Ta2MoC3 (C2/m)

The starting structure is that of TaC (Fm-3m), with 1/3 of the Ta replaced by Mo in one ordered arrangement.

How was it computed?
The geometry is from r2SCAN (VASP, 520 eV cutoff) under symmetry constraints. Values from the machine-learned potential PET-OMat-S follow a separate relaxation.

Computing times, on virtual CPUs of a shared Intel Xeon server
Method | k-points | One run
r2SCAN (VASP) | 10×5×10 | not given
r2SCAN (GPAW) | 10×5×10 | 13 min on 8 CPUs
PET-OMat-S | n/a | under 1 s on 1 CPU
One run is the wall time to compute the 12-atom cell from scratch, at fixed geometry with those k-points, plus any analysis of its bands, orbitals and charges, which differs between methods.

A machine-learned potential finds that this structure, once disturbed, distorts and gains at least 9 meV per atom. The formation energy's elemental references include diamond-cubic C. The density of states is a broadened average over interpolated bands, and can be 20% or more from the value at the Fermi level itself. The k-mesh alone can make changes of about 3% in the density of states, so its trend here is hardly resolved.

What does the calculation predict?
Method | Formation energy (eV/atom) | Volume per atom (Å³) | Bulk modulus (GPa) | Density of states within 0.4 eV of E_F (states/eV per atom)
r2SCAN | −0.451 | 10.92 | n/a | 0.38
PET-OMat-S | −0.392 | 10.96 | 316 | n/a

It has no band gap in r2SCAN, and the states at the Fermi level are mainly Mo d and Ta d.

What is known of its stability?
At 0 K, PET-OMat-S finds it unstable, with imaginary vibration at the zone centre (down to 74i cm⁻¹).

Where are the atoms?
{"space_group": "C2/m (No. 12)", "abc_angstrom": [13.674, 3.141, 6.263], "angles": [90, 103.04, 90], "sites": [["C", "4i", 0.5003, 0, 0.2499], ["C", "4i", 0.166, 0, 0.5803], ["C", "4i", 0.1654, 0, 0.0823], ["Mo", "4i", 0.3304, 0, 0.1649], ["Ta", "2c", 0, 0, 0.5], ["Ta", "4i", 0.3299, 0, 0.6682], ["Ta", "2a", 0, 0, 0]]}